Relaxed structures: BiSb2Te3

In BiSb2Te3, one Te atom in 18 (next to 3 Sb) was replaced by N, P or I. All runs used one cell of 36 atoms, in which the atoms and the lattice relaxed.

BiSb2Te3 (P-3m1), relaxed in r2SCAN+D3(BJ) (our DFT code):
{"group": "P-3m1", "cell": {"a": 4.344, "c": 24.206}, "sites": [["Bi", "2c", 0, 0, 0.1311], ["Sb", "2d", "1/3", "2/3", 0.4688], ["Sb", "2d", "1/3", "2/3", 0.7035], ["Te", "2c", 0, 0, 0.3655], ["Te", "2d", "1/3", "2/3", 0.2164], ["Te", "2d", "1/3", "2/3", 0.9409]]}

BiSb2Te3 (P-3m1), relaxed in rVV10 (our DFT code):
{"group": "P-3m1", "cell": {"a": 4.446, "c": 24.234}, "sites": [["Bi", "2c", 0, 0, 0.1281], ["Sb", "2d", "1/3", "2/3", 0.2959], ["Sb", "2d", "1/3", "2/3", 0.5317], ["Te", "2c", 0, 0, 0.3659], ["Te", "2d", "1/3", "2/3", 0.055], ["Te", "2d", "1/3", "2/3", 0.7857]]}

BiSb2Te3 (P-3m1), relaxed in vdW-DF3-opt1 (Quantum ESPRESSO):
{"group": "P-3m1", "cell": {"a": 4.359, "c": 23.6}, "sites": [["Bi", "2c", 0, 0, 0.1283], ["Sb", "2d", "1/3", "2/3", 0.297], ["Sb", "2d", "1/3", "2/3", 0.5325], ["Te", "2c", 0, 0, 0.3686], ["Te", "2d", "1/3", "2/3", 0.0534], ["Te", "2d", "1/3", "2/3", 0.7849]]}

BiSb2Te3 (P-3m1), relaxed in r2SCAN+rVV10 (our DFT code):
{"group": "P-3m1", "cell": {"a": 4.348, "c": 24.21}, "sites": [["Bi", "2c", 0, 0, 0.1309], ["Sb", "2d", "1/3", "2/3", 0.2963], ["Sb", "2d", "1/3", "2/3", 0.5312], ["Te", "2c", 0, 0, 0.3654], ["Te", "2d", "1/3", "2/3", 0.0589], ["Te", "2d", "1/3", "2/3", 0.7838]]}

N substituting for Te (next to 3 Sb) in BiSb2Te3 (P-3m1), 1 in 18, relaxed in r2SCAN+D3(BJ) (our DFT code):
{"group": "P31m", "cell": {"a": 7.418, "c": 24.459}, "sites": [["Bi", "1a", 0, 0, 0.1301], ["Bi", "1a", 0, 0, 0.861], ["Bi", "2b", "1/3", "2/3", 0.1297], ["Bi", "2b", "1/3", "2/3", 0.8671], ["N", "1a", 0, 0, 0.6692], ["Sb", "3c", 0, 0.3336, 0.2963], ["Sb", "3c", 0, 0.3357, 0.5362], ["Sb", "3c", 0, 0.6633, 0.4734], ["Sb", "3c", 0, 0.7268, 0.6966], ["Te", "1a", 0, 0, 0.365], ["Te", "2b", "1/3", "2/3", 0.3665], ["Te", "2b", "1/3", "2/3", 0.6328], ["Te", "3c", 0, 0.3335, 0.0575], ["Te", "3c", 0, 0.3449, 0.7799], ["Te", "3c", 0, 0.6673, 0.2161], ["Te", "3c", 0, 0.6714, 0.9381]]}

N substituting for Te (next to 3 Sb) in BiSb2Te3 (P-3m1), 1 in 18, relaxed in rVV10 (our DFT code):
{"group": "P31m", "cell": {"a": 7.592, "c": 24.492}, "sites": [["Bi", "1a", 0, 0, 0.1359], ["Bi", "1a", 0, 0, 0.8727], ["Bi", "2b", "1/3", "2/3", 0.1299], ["Bi", "2b", "1/3", "2/3", 0.8733], ["N", "1a", 0, 0, 0.3312], ["Sb", "3c", 0, 0.2725, 0.3032], ["Sb", "3c", 0, 0.3366, 0.5279], ["Sb", "3c", 0, 0.6643, 0.4641], ["Sb", "3c", 0, 0.6668, 0.704], ["Te", "1a", 0, 0, 0.6342], ["Te", "2b", "1/3", "2/3", 0.3671], ["Te", "2b", "1/3", "2/3", 0.6326], ["Te", "3c", 0, 0.3288, 0.0577], ["Te", "3c", 0, 0.3329, 0.7856], ["Te", "3c", 0, 0.6547, 0.2177], ["Te", "3c", 0, 0.6668, 0.9465]]}

N substituting for Te (next to 3 Sb) in BiSb2Te3 (P-3m1), 1 in 18, relaxed in vdW-DF3-opt1 (Quantum ESPRESSO):
{"group": "P31m", "cell": {"a": 7.439, "c": 23.874}, "sites": [["Bi", "1a", 0, 0, 0.1272], ["Bi", "1a", 0, 0, 0.8638], ["Bi", "2b", "1/3", "2/3", 0.1269], ["Bi", "2b", "1/3", "2/3", 0.8698], ["N", "1a", 0, 0, 0.6669], ["Sb", "3c", 0, 0.3333, 0.297], ["Sb", "3c", 0, 0.3353, 0.5367], ["Sb", "3c", 0, 0.6626, 0.4711], ["Sb", "3c", 0, 0.7253, 0.6961], ["Te", "1a", 0, 0, 0.3681], ["Te", "2b", "1/3", "2/3", 0.3704], ["Te", "2b", "1/3", "2/3", 0.6308], ["Te", "3c", 0, 0.3334, 0.0518], ["Te", "3c", 0, 0.3469, 0.7813], ["Te", "3c", 0, 0.6675, 0.215], ["Te", "3c", 0, 0.672, 0.9437]]}

N substituting for Te (next to 3 Sb) in BiSb2Te3 (P-3m1), 1 in 18, relaxed in r2SCAN+rVV10 (our DFT code):
{"group": "P31m", "cell": {"a": 7.425, "c": 24.472}, "sites": [["Bi", "1a", 0, 0, 0.1299], ["Bi", "1a", 0, 0, 0.8611], ["Bi", "2b", "1/3", "2/3", 0.1296], ["Bi", "2b", "1/3", "2/3", 0.8672], ["N", "1a", 0, 0, 0.6693], ["Sb", "3c", 0, 0.3336, 0.2963], ["Sb", "3c", 0, 0.3356, 0.5363], ["Sb", "3c", 0, 0.6632, 0.4734], ["Sb", "3c", 0, 0.7268, 0.6966], ["Te", "1a", 0, 0, 0.365], ["Te", "2b", "1/3", "2/3", 0.3666], ["Te", "2b", "1/3", "2/3", 0.6328], ["Te", "3c", 0, 0.3335, 0.0573], ["Te", "3c", 0, 0.345, 0.78], ["Te", "3c", 0, 0.6674, 0.216], ["Te", "3c", 0, 0.6714, 0.9383]]}

P substituting for Te (next to 3 Sb) in BiSb2Te3 (P-3m1), 1 in 18, relaxed in r2SCAN+D3(BJ) (our DFT code):
{"group": "P31m", "cell": {"a": 7.475, "c": 24.078}, "sites": [["Bi", "1a", 0, 0, 0.1309], ["Bi", "1a", 0, 0, 0.8629], ["Bi", "2b", "1/3", "2/3", 0.1309], ["Bi", "2b", "1/3", "2/3", 0.8669], ["P", "1a", 0, 0, 0.6392], ["Sb", "3c", 0, 0.3312, 0.536], ["Sb", "3c", 0, 0.3332, 0.2989], ["Sb", "3c", 0, 0.6639, 0.4728], ["Sb", "3c", 0, 0.6977, 0.6966], ["Te", "1a", 0, 0, 0.3684], ["Te", "2b", "1/3", "2/3", 0.3694], ["Te", "2b", "1/3", "2/3", 0.6313], ["Te", "3c", 0, 0.3339, 0.0578], ["Te", "3c", 0, 0.3342, 0.7811], ["Te", "3c", 0, 0.6665, 0.9397], ["Te", "3c", 0, 0.6677, 0.2178]]}

P substituting for Te (next to 3 Sb) in BiSb2Te3 (P-3m1), 1 in 18, relaxed in rVV10 (our DFT code):
{"group": "P31m", "cell": {"a": 7.631, "c": 24.397}, "sites": [["Bi", "1a", 0, 0, 0.1274], ["Bi", "1a", 0, 0, 0.8661], ["Bi", "2b", "1/3", "2/3", 0.127], ["Bi", "2b", "1/3", "2/3", 0.8711], ["P", "1a", 0, 0, 0.6413], ["Sb", "3c", 0, 0.3319, 0.5353], ["Sb", "3c", 0, 0.333, 0.2963], ["Sb", "3c", 0, 0.6635, 0.472], ["Sb", "3c", 0, 0.6986, 0.6992], ["Te", "1a", 0, 0, 0.3668], ["Te", "2b", "1/3", "2/3", 0.3674], ["Te", "2b", "1/3", "2/3", 0.6334], ["Te", "3c", 0, 0.3331, 0.054], ["Te", "3c", 0, 0.3354, 0.7845], ["Te", "3c", 0, 0.6667, 0.2152], ["Te", "3c", 0, 0.6681, 0.9438]]}

P substituting for Te (next to 3 Sb) in BiSb2Te3 (P-3m1), 1 in 18, relaxed in vdW-DF3-opt1 (Quantum ESPRESSO):
{"group": "P31m", "cell": {"a": 7.494, "c": 23.576}, "sites": [["Bi", "1a", 0, 0, 0.1283], ["Bi", "1a", 0, 0, 0.8655], ["Bi", "2b", "1/3", "2/3", 0.128], ["Bi", "2b", "1/3", "2/3", 0.8695], ["P", "1a", 0, 0, 0.6356], ["Sb", "3c", 0, 0.3289, 0.5371], ["Sb", "3c", 0, 0.3327, 0.2991], ["Sb", "3c", 0, 0.6622, 0.4714], ["Sb", "3c", 0, 0.6971, 0.6964], ["Te", "1a", 0, 0, 0.3715], ["Te", "2b", "1/3", "2/3", 0.3718], ["Te", "2b", "1/3", "2/3", 0.6299], ["Te", "3c", 0, 0.3327, 0.0524], ["Te", "3c", 0, 0.3374, 0.7826], ["Te", "3c", 0, 0.6661, 0.2164], ["Te", "3c", 0, 0.6685, 0.945]]}

P substituting for Te (next to 3 Sb) in BiSb2Te3 (P-3m1), 1 in 18, relaxed in r2SCAN+rVV10 (our DFT code):
{"group": "P31m", "cell": {"a": 7.48, "c": 24.111}, "sites": [["Bi", "1a", 0, 0, 0.1306], ["Bi", "1a", 0, 0, 0.8632], ["Bi", "2b", "1/3", "2/3", 0.1307], ["Bi", "2b", "1/3", "2/3", 0.8671], ["P", "1a", 0, 0, 0.6394], ["Sb", "3c", 0, 0.3312, 0.5359], ["Sb", "3c", 0, 0.3332, 0.2986], ["Sb", "3c", 0, 0.6638, 0.4727], ["Sb", "3c", 0, 0.6976, 0.6969], ["Te", "1a", 0, 0, 0.3681], ["Te", "2b", "1/3", "2/3", 0.3691], ["Te", "2b", "1/3", "2/3", 0.6315], ["Te", "3c", 0, 0.3339, 0.0576], ["Te", "3c", 0, 0.3343, 0.7814], ["Te", "3c", 0, 0.6666, 0.9399], ["Te", "3c", 0, 0.6676, 0.2175]]}

P substituting for Te (next to 3 Sb) in BiSb2Te3 (P-3m1), 1 in 18, relaxed in HSE06+D3(BJ) (our DFT code):
{"group": "P31m", "cell": {"a": 7.333, "c": 23.391}, "sites": [["Bi", "1a", 0, 0, 0.1289], ["Bi", "1a", 0, 0, 0.8637], ["Bi", "2b", "1/3", "2/3", 0.129], ["Bi", "2b", "1/3", "2/3", 0.8689], ["P", "1a", 0, 0, 0.6355], ["Sb", "3c", 0, 0.3284, 0.537], ["Sb", "3c", 0, 0.3329, 0.2994], ["Sb", "3c", 0, 0.6625, 0.4723], ["Sb", "3c", 0, 0.6973, 0.696], ["Te", "1a", 0, 0, 0.3712], ["Te", "2b", "1/3", "2/3", 0.3712], ["Te", "2b", "1/3", "2/3", 0.6304], ["Te", "3c", 0, 0.3336, 0.0538], ["Te", "3c", 0, 0.3387, 0.7812], ["Te", "3c", 0, 0.6668, 0.2174], ["Te", "3c", 0, 0.6697, 0.9434]]}

I substituting for Te (next to 3 Sb) in BiSb2Te3 (P-3m1), 1 in 18, relaxed in r2SCAN+D3(BJ) (our DFT code):
{"group": "P31m", "cell": {"a": 7.577, "c": 24.173}, "sites": [["Bi", "1a", 0, 0, 0.1312], ["Bi", "1a", 0, 0, 0.8752], ["Bi", "2b", "1/3", "2/3", 0.1311], ["Bi", "2b", "1/3", "2/3", 0.8693], ["I", "1a", 0, 0, 0.6343], ["Sb", "3c", 0, 0.3334, 0.295], ["Sb", "3c", 0, 0.3358, 0.5276], ["Sb", "3c", 0, 0.6428, "17/24"], ["Sb", "3c", 0, 0.6679, 0.4659], ["Te", "1a", 0, 0, 0.3631], ["Te", "2b", "1/3", "2/3", 0.3633], ["Te", "2b", "1/3", "2/3", 0.6372], ["Te", "3c", 0, 0.3326, 0.7843], ["Te", "3c", 0, 0.3328, 0.0598], ["Te", "3c", 0, 0.6638, 0.9417], ["Te", "3c", 0, 0.6664, 0.2155]]}

I substituting for Te (next to 3 Sb) in BiSb2Te3 (P-3m1), 1 in 18, relaxed in rVV10 (our DFT code):
{"group": "P31m", "cell": {"a": 7.751, "c": 24.178}, "sites": [["Bi", "1a", 0, 0, 0.1281], ["Bi", "1a", 0, 0, 0.8777], ["Bi", "2b", "1/3", "2/3", 0.128], ["Bi", "2b", "1/3", "2/3", 0.8724], ["I", "1a", 0, 0, 0.6333], ["Sb", "3c", 0, 0.3333, 0.2947], ["Sb", "3c", 0, 0.3361, 0.5293], ["Sb", "3c", 0, 0.6439, 0.7084], ["Sb", "3c", 0, 0.6679, 0.4665], ["Te", "1a", 0, 0, 0.364], ["Te", "2b", "1/3", "2/3", 0.364], ["Te", "2b", "1/3", "2/3", 0.6358], ["Te", "3c", 0, 0.3327, 0.0555], ["Te", "3c", 0, 0.3335, 0.7856], ["Te", "3c", 0, 0.6647, 0.9457], ["Te", "3c", 0, 0.6662, 0.2133]]}

I substituting for Te (next to 3 Sb) in BiSb2Te3 (P-3m1), 1 in 18, relaxed in vdW-DF3-opt1 (Quantum ESPRESSO):
{"group": "P31m", "cell": {"a": 7.617, "c": 23.356}, "sites": [["Bi", "1a", 0, 0, 0.1284], ["Bi", "1a", 0, 0, 0.8768], ["Bi", "2b", "1/3", "2/3", 0.1287], ["Bi", "2b", "1/3", "2/3", 0.8724], ["I", "1a", 0, 0, 0.6322], ["Sb", "3c", 0, 0.3336, 0.2958], ["Sb", "3c", 0, 0.337, 0.5297], ["Sb", "3c", 0, 0.645, 0.7072], ["Sb", "3c", 0, 0.6677, 0.465], ["Te", "1a", 0, 0, 0.3665], ["Te", "2b", "1/3", "2/3", 0.3673], ["Te", "2b", "1/3", "2/3", 0.632], ["Te", "3c", 0, 0.3319, 0.7852], ["Te", "3c", 0, 0.3333, 0.0537], ["Te", "3c", 0, 0.665, 0.9477], ["Te", "3c", 0, 0.6667, 0.214]]}

I substituting for Te (next to 3 Sb) in BiSb2Te3 (P-3m1), 1 in 18, relaxed in r2SCAN+rVV10 (our DFT code):
{"group": "P31m", "cell": {"a": 7.582, "c": 24.189}, "sites": [["Bi", "1a", 0, 0, 0.1247], ["Bi", "1a", 0, 0, 0.8689], ["Bi", "2b", "1/3", "2/3", 0.1306], ["Bi", "2b", "1/3", "2/3", 0.869], ["I", "1a", 0, 0, 0.3657], ["Sb", "3c", 0, 0.3321, 0.534], ["Sb", "3c", 0, 0.3572, 0.2916], ["Sb", "3c", 0, 0.6642, 0.4722], ["Sb", "3c", 0, 0.6667, 0.705], ["Te", "1a", 0, 0, 0.6368], ["Te", "2b", "1/3", "2/3", 0.3629], ["Te", "2b", "1/3", "2/3", 0.6367], ["Te", "3c", 0, 0.3337, 0.7847], ["Te", "3c", 0, 0.3362, 0.0582], ["Te", "3c", 0, 0.6672, 0.9404], ["Te", "3c", 0, 0.6675, 0.2156]]}
